Relaxed structures from a DFT study of Al on Zn's site in ZnInGaO4 (R3m)

They can include metastable forms and reference structures, such as a clean host or a free molecule. Learned potentials proposed many of the starting structures, and made any amorphous part.

A periodic cell (AlGa9In9O36Zn8, charge +1), relaxed in r2SCAN:
63
Lattice="-4.966 -8.6013 0 4.966 -8.6013 0 -1.6553 -4.7785 8.5883" pbc="T T T"
Zn -3.303 -5.736 0.009
Zn -1.65 -2.876 0.01
Al 0 -17.203 0.056
O -0.004 -15.438 0.493
O -1.658 -12.417 0.547
O -0.006 -9.56 0.547
O -3.438 -9.485 0.494
O 3.436 -9.481 0.491
O 1.65 -6.691 0.546
O 1.648 -12.422 0.55
O -1.652 -6.692 0.553
O 0.004 -3.827 0.553
O 0.001 -17.203 2.416
O -1.632 -14.342 2.45
O 1.635 -14.342 2.458
Ga -1.652 -12.421 2.516
Ga 1.657 -12.424 2.529
O 0.008 -11.473 2.522
O -3.312 -11.447 2.476
O 3.307 -11.446 2.455
Ga 0 -9.561 2.515
O -1.674 -8.61 2.473
O 1.674 -8.619 2.454
Ga -1.657 -6.686 2.523
Ga 1.659 -6.692 2.51
O 0 -5.734 2.508
Ga -0.004 -3.823 2.523
Ga -0.001 -15.295 2.55
Ga -3.316 -9.553 2.552
Ga 3.314 -9.553 2.552
O -1.64 -18.156 4.482
O -3.303 -15.295 4.453
O 0.004 -15.307 4.481
O -4.999 -12.425 4.487
O -1.67 -12.433 4.462
O 1.696 -12.447 4.493
O -3.331 -9.544 4.485
O -0.001 -9.541 4.462
O -1.67 -6.661 4.487
In -1.662 -14.337 5.544
In -0.002 -11.466 5.526
In 1.652 -8.595 5.544
In 0.002 -5.735 5.548
In -0.005 -17.199 5.589
In 1.65 -14.336 5.585
In -3.318 -11.468 5.551
In 3.309 -11.464 5.588
In -1.658 -8.593 5.552
O -1.668 -16.24 6.608
O -3.324 -13.381 6.607
O -0.006 -13.374 6.607
O -4.972 -10.516 6.63
O -1.658 -10.511 6.592
O 1.648 -10.509 6.61
O -3.31 -7.637 6.631
O -0.004 -7.631 6.607
O -1.653 -4.779 6.804
Zn -1.657 -16.248 8.571
Zn -3.308 -13.371 8.574
Zn -0.004 -13.376 8.577
Zn -1.657 -10.514 8.564
Zn 1.642 -10.511 8.579
Zn -0.007 -7.649 8.574

A periodic cell (AlGa25In25O100Zn24, charge +1), relaxed in r2SCAN:
175
Lattice="-8.2766 -4.7785 8.5883 0 9.557 8.5883 -8.2766 4.7785 -8.5883" pbc="T T T"
Al -8.276 4.779 -8.55
O -8.276 4.779 -6.146
Ga -9.925 3.826 -6.029
Ga -6.626 3.827 -6.029
Ga -8.276 6.684 -6.03
O -9.917 3.832 -4.095
O -6.637 3.833 -4.096
O -8.276 6.674 -4.096
In -13.24 1.914 -3.036
In -9.931 1.912 -3.016
In -6.624 1.912 -3.017
In -3.313 1.914 -3.036
In -11.586 4.781 -3.016
In -8.277 4.779 -2.983
In -4.967 4.781 -3.017
In -9.933 7.645 -3.016
In -6.621 7.646 -3.016
In -8.276 10.51 -3.036
O -11.589 2.867 -1.968
O -8.277 2.862 -1.955
O -4.965 2.867 -1.969
O -9.937 5.738 -1.955
O -6.616 5.738 -1.955
O -8.277 8.604 -1.968
Zn -13.241 0.004 -0.003
Zn -3.311 0.003 -0.002
Zn -14.895 2.867 -0.001
Zn -11.586 2.869 0.003
Zn -8.276 2.861 0.017
Zn -4.966 2.868 0.002
Zn -1.659 2.867 -0.002
Zn -9.937 5.738 0.017
Zn -6.615 5.738 0.017
Zn -8.276 8.601 0.003
Zn -9.93 11.467 0
Zn -6.623 11.468 -0.003
O -13.25 1.908 0.56
O -9.938 1.905 0.563
O -6.615 1.905 0.563
O -3.303 1.908 0.56
O -11.597 4.779 0.563
O -8.276 4.78 0.561
O -4.956 4.778 0.563
O -9.935 7.656 0.563
O -6.617 7.656 0.563
O -8.276 10.523 0.56
Ga -11.587 -0.961 2.532
Ga -8.276 -0.957 2.534
Ga -4.964 -0.962 2.532
O -13.264 -0.016 2.474
O -9.935 -0.005 2.513
O -6.616 -0.006 2.513
O -3.287 -0.017 2.474
Ga -13.247 1.909 2.528
Ga -9.933 1.909 2.531
Ga -6.618 1.909 2.531
Ga -3.304 1.908 2.528
O -14.922 2.857 2.472
O -11.594 2.863 2.511
O -8.276 2.865 2.51
O -4.957 2.863 2.512
O -1.629 2.857 2.474
Ga -14.903 4.781 2.531
Ga -11.59 4.778 2.531
Ga -8.276 4.779 2.531
Ga -4.962 4.778 2.531
Ga -1.648 4.781 2.532
O -13.248 5.733 2.513
O -9.933 5.736 2.51
O -6.618 5.736 2.51
O -3.302 5.734 2.513
Ga -13.243 7.647 2.533
Ga -9.932 7.649 2.531
Ga -6.62 7.649 2.531
Ga -3.308 7.647 2.534
O -11.588 8.608 2.513
O -8.275 8.611 2.511
O -4.963 8.608 2.513
Ga -11.591 10.517 2.531
Ga -8.276 10.52 2.528
Ga -4.96 10.517 2.532
O -9.934 11.496 2.472
O -6.617 11.496 2.474
O -8.277 -0.954 4.488
O -11.598 -0.95 4.481
O -4.955 -0.95 4.482
O -13.257 1.905 4.473
O -9.935 1.914 4.48
O -6.619 1.913 4.48
O -3.297 1.904 4.473
O -14.899 4.767 4.48
O -11.588 4.777 4.48
O -8.277 4.78 4.48
O -4.965 4.777 4.48
O -1.654 4.768 4.482
O -13.24 7.645 4.486
O -9.93 7.649 4.48
O -6.624 7.649 4.48
O -3.312 7.646 4.487
O -11.578 10.521 4.48
O -8.278 10.53 4.472
O -4.976 10.521 4.481
In -8.278 -2.858 5.582
In -9.932 0.006 5.552
In -6.622 0.006 5.552
In -11.588 2.869 5.553
In -8.276 2.87 5.552
In -4.966 2.868 5.553
In -13.239 5.732 5.552
In -9.931 5.734 5.552
In -6.623 5.734 5.552
In -3.315 5.733 5.553
In -14.89 8.598 5.578
In -11.583 8.601 5.552
In -8.278 8.602 5.553
In -4.971 8.6 5.552
In -1.663 8.599 5.582
O -9.933 -1.91 6.623
O -6.62 -1.911 6.624
O -11.586 0.959 6.618
O -8.277 0.959 6.615
O -4.968 0.959 6.618
O -13.24 3.825 6.619
O -9.932 3.824 6.616
O -6.622 3.824 6.615
O -3.313 3.824 6.618
O -14.898 6.691 6.622
O -11.586 6.69 6.614
O -8.277 6.691 6.616
O -4.968 6.69 6.615
O -1.655 6.69 6.624
O -13.243 9.558 6.622
O -9.932 9.555 6.619
O -6.623 9.555 6.618
O -3.312 9.559 6.623
Zn -11.578 0.959 8.59
Zn -8.276 0.972 8.581
Zn -4.975 0.959 8.589
Zn -13.236 3.831 8.59
Zn -9.928 3.826 8.583
Zn -6.625 3.826 8.582
Zn -3.317 3.83 8.589
Zn -11.574 6.684 8.58
Zn -8.277 6.687 8.583
Zn -4.979 6.684 8.58
Zn -9.934 9.549 8.59
Zn -6.619 9.549 8.59
O -8.277 -3.026 9.085
O -15.035 8.682 9.085
O -1.518 8.683 9.085
O -9.915 -0.01 9.151
O -6.638 -0.01 9.151
O -11.582 2.871 9.154
O -8.276 2.873 9.159
O -4.971 2.871 9.154
O -9.929 5.734 9.158
O -6.625 5.733 9.159
O -13.244 5.756 9.151
O -3.31 5.755 9.15
O -11.605 8.594 9.151
O -8.277 8.597 9.154
O -4.948 8.594 9.151
O -8.275 0.971 11.124
Ga -8.276 2.878 11.129
O -9.929 3.824 11.116
O -6.622 3.824 11.118
Ga -9.923 5.73 11.129
Ga -6.629 5.73 11.129
O -11.574 6.683 11.123
O -8.275 6.688 11.116
O -4.978 6.683 11.124
O -8.278 2.898 13.106
O -9.907 5.721 13.105
O -6.648 5.721 13.106
O -8.276 4.779 15.391

A periodic cell (AlGa9In9O36Zn8, charge +1), relaxed in HSE06:
63
Lattice="-4.966 -8.6013 0 4.966 -8.6013 0 -1.6553 -4.7785 8.5883" pbc="T T T"
Al 0 -17.203 0.033
Zn -3.305 -5.738 0.002
Zn -1.65 -2.872 0.003
O -0.004 -15.448 0.489
O -3.445 -9.48 0.494
O 3.443 -9.475 0.488
O -1.661 -12.417 0.553
O 1.649 -12.422 0.553
O -0.008 -9.556 0.553
O -1.654 -6.69 0.56
O 1.649 -6.687 0.555
O 0.001 -3.825 0.56
O 0.001 -17.203 2.434
O -1.628 -14.344 2.458
O 1.633 -14.343 2.462
Ga -1.651 -12.422 2.52
Ga 1.656 -12.424 2.53
O 0.008 -11.473 2.53
O -3.313 -11.446 2.483
O 3.306 -11.445 2.46
Ga 0.001 -9.561 2.52
O -1.675 -8.61 2.482
O 1.677 -8.62 2.46
Ga -1.658 -6.686 2.527
Ga 1.659 -6.692 2.516
O -0.001 -5.734 2.52
Ga -0.005 -3.822 2.527
Ga 0 -15.297 2.554
Ga -3.317 -9.554 2.556
Ga 3.316 -9.554 2.555
O -1.642 -18.157 4.483
O -3.302 -15.296 4.458
O 0.005 -15.304 4.482
O -4.997 -12.427 4.493
O -1.668 -12.433 4.465
O 1.696 -12.447 4.495
O -3.327 -9.547 4.486
O 0.001 -9.542 4.465
O -1.669 -6.662 4.492
In -1.659 -14.337 5.543
In -3.315 -11.469 5.55
In -0.002 -11.467 5.525
In 1.655 -8.597 5.543
In 0.003 -5.736 5.548
In -0.004 -17.2 5.583
In 1.651 -14.336 5.584
In 3.309 -11.464 5.586
In -1.657 -8.597 5.551
O -1.666 -16.24 6.599
O -3.322 -13.382 6.597
O -0.005 -13.374 6.597
O -4.971 -10.516 6.616
O -1.656 -10.512 6.586
O 1.648 -10.51 6.598
O -3.31 -7.638 6.616
O -0.003 -7.634 6.597
O -1.655 -4.777 6.783
Zn -1.66 -16.245 8.569
Zn -3.315 -13.368 8.571
Zn -0.005 -13.369 8.575
Zn -1.659 -10.512 8.566
Zn 1.641 -10.513 8.576
Zn -0.013 -7.647 8.571

A periodic cell (AlGa9In9O36Zn8, net moment 1 μB), relaxed in HSE06:
63
Lattice="-4.966 -8.6013 0 4.966 -8.6013 0 -1.6553 -4.7785 8.5883" pbc="T T T"
Al -0.002 -17.203 0.042
O -0.006 -15.446 0.476
O -1.661 -12.418 0.541
O 1.647 -12.421 0.542
O -0.009 -9.558 0.541
O -3.444 -9.482 0.482
O 3.44 -9.476 0.475
O -1.652 -6.691 0.548
O 1.648 -6.688 0.543
O 0.002 -3.828 0.548
O -0.002 -17.202 2.401
O -1.631 -14.343 2.446
O 1.63 -14.343 2.446
O 3.304 -11.443 2.444
O 1.674 -8.619 2.448
Ga -0.002 -15.295 2.549
Ga -1.653 -12.422 2.511
Ga 1.654 -12.424 2.522
O 0.006 -11.472 2.52
O -3.315 -11.446 2.47
Ga -3.317 -9.554 2.548
Ga -0.001 -9.561 2.511
Ga 3.312 -9.554 2.549
O -1.677 -8.609 2.47
Ga -1.659 -6.685 2.52
Ga 1.657 -6.691 2.508
O -0.002 -5.733 2.511
Ga -0.006 -3.823 2.52
O -1.639 -18.157 4.473
O -3.304 -15.296 4.451
O 0.006 -15.307 4.473
O -5 -12.426 4.485
O -1.671 -12.434 4.455
O 1.697 -12.449 4.486
O -3.333 -9.545 4.475
O 0 -9.54 4.456
O -1.672 -6.661 4.485
In -1.659 -14.337 5.537
In -3.317 -11.468 5.544
In -0.001 -11.468 5.515
In -1.66 -8.596 5.544
In 1.655 -8.598 5.536
In 0 -5.735 5.547
In -0.004 -17.2 5.581
In 1.652 -14.337 5.585
In 3.309 -11.466 5.586
O -1.666 -16.241 6.591
O -3.321 -13.383 6.59
O -0.006 -13.375 6.591
O -4.969 -10.515 6.612
O -1.656 -10.512 6.576
O 1.648 -10.51 6.591
O -3.311 -7.641 6.613
O -0.002 -7.636 6.59
O -1.655 -4.779 6.792
Zn -1.66 -16.245 8.559
Zn -3.316 -13.369 8.562
Zn -0.006 -13.37 8.566
Zn -4.96 -10.517 8.585
Zn -1.659 -10.512 8.553
Zn 1.642 -10.514 8.567
Zn -3.306 -7.651 8.586
Zn -0.013 -7.648 8.562

A periodic cell (AlGa9In9O36Zn8, charge +1), relaxed in DD-RSH-CAM:
63
Lattice="-4.966 -8.6013 0 4.966 -8.6013 0 -1.6553 -4.7785 8.5883" pbc="T T T"
Al 0 -17.203 0.026
Zn -3.303 -5.743 0.003
Zn -1.645 -2.869 0.004
O -0.003 -15.465 0.495
O -3.46 -9.472 0.5
O 3.458 -9.467 0.493
O -1.662 -12.419 0.562
O 1.652 -12.423 0.56
O -0.008 -9.554 0.562
O -1.653 -6.69 0.57
O 1.649 -6.686 0.566
O 0.001 -3.825 0.571
O 0 -17.203 2.454
O -1.625 -14.346 2.458
O 1.63 -14.344 2.461
Ga -1.651 -12.422 2.522
Ga 1.656 -12.424 2.53
O 0.009 -11.473 2.526
O -3.314 -11.444 2.482
O 3.306 -11.442 2.459
Ga 0.001 -9.562 2.522
O -1.678 -8.611 2.481
O 1.679 -8.622 2.459
Ga -1.659 -6.686 2.53
Ga 1.66 -6.692 2.519
O -0.001 -5.733 2.52
Ga -0.006 -3.821 2.53
Ga 0.001 -15.301 2.56
Ga -3.321 -9.552 2.561
Ga 3.319 -9.552 2.56
O -1.644 -18.158 4.483
O -3.302 -15.296 4.457
O 0.004 -15.301 4.482
O -4.999 -12.429 4.494
O -1.667 -12.432 4.463
O 1.696 -12.447 4.494
O -3.325 -9.549 4.486
O 0.001 -9.543 4.463
O -1.669 -6.66 4.493
In -1.659 -14.336 5.537
In -3.316 -11.469 5.544
In -0.002 -11.467 5.52
In -1.657 -8.597 5.544
In 1.654 -8.597 5.537
In 0.004 -5.737 5.545
In -0.004 -17.2 5.573
In 1.649 -14.337 5.58
In 3.309 -11.463 5.581
O -1.665 -16.241 6.588
O -3.321 -13.382 6.587
O -0.005 -13.374 6.588
O -4.971 -10.515 6.604
O -1.657 -10.512 6.576
O 1.649 -10.51 6.588
O -3.311 -7.639 6.604
O -0.003 -7.635 6.587
O -1.656 -4.777 6.786
Zn -1.659 -16.245 8.571
Zn -3.319 -13.365 8.575
Zn -0.001 -13.365 8.579
Zn -1.659 -10.511 8.571
Zn 1.642 -10.519 8.58
Zn -0.017 -7.646 8.575

A periodic cell (AlGa9In9O36Zn8, net moment 1 μB), relaxed in DD-RSH-CAM:
63
Lattice="-4.966 -8.6013 0 4.966 -8.6013 0 -1.6553 -4.7785 8.5883" pbc="T T T"
Al -0.002 -17.203 0.008
O -0.005 -15.47 0.483
O -3.465 -9.469 0.489
O 3.462 -9.465 0.482
O -1.663 -12.419 0.55
O 1.652 -12.424 0.551
O -0.009 -9.555 0.55
O -1.653 -6.69 0.558
O 1.649 -6.687 0.554
O 0 -3.827 0.558
O -0.003 -17.202 2.45
O -1.626 -14.346 2.445
O 1.626 -14.345 2.448
O 3.304 -11.439 2.448
O 1.679 -8.622 2.446
Ga -1.653 -12.422 2.511
Ga 1.654 -12.424 2.522
O 0.007 -11.473 2.513
O -3.316 -11.441 2.469
Ga -0.001 -9.561 2.511
O -1.683 -8.611 2.469
Ga -1.661 -6.685 2.521
Ga 1.658 -6.692 2.51
O -0.004 -5.733 2.506
Ga -0.007 -3.821 2.521
Ga -0.002 -15.302 2.56
Ga 3.319 -9.551 2.56
Ga -3.324 -9.55 2.558
O -3.302 -15.297 4.447
O -1.646 -18.156 4.48
O 0.003 -15.301 4.48
O -5 -12.428 4.485
O -1.669 -12.433 4.452
O 1.695 -12.447 4.486
O -3.327 -9.548 4.482
O 0 -9.542 4.452
O -1.67 -6.659 4.485
In -1.661 -14.336 5.533
In -3.315 -11.47 5.539
In -0.004 -11.466 5.511
In -1.656 -8.598 5.539
In 1.652 -8.597 5.533
In 0.005 -5.737 5.54
In -0.004 -17.201 5.572
In 1.65 -14.337 5.578
In 3.309 -11.464 5.579
O -1.665 -16.241 6.581
O -3.321 -13.383 6.581
O -0.006 -13.374 6.581
O -4.969 -10.517 6.6
O -1.656 -10.513 6.569
O 1.647 -10.511 6.581
O -3.308 -7.641 6.6
O -0.002 -7.635 6.581
O -1.654 -4.779 6.773
Zn -1.659 -16.246 8.561
Zn -3.322 -13.366 8.566
Zn -0.001 -13.367 8.569
Zn -4.962 -10.523 8.584
Zn -1.659 -10.512 8.559
Zn 1.643 -10.521 8.569
Zn -3.301 -7.646 8.585
Zn -0.019 -7.645 8.566
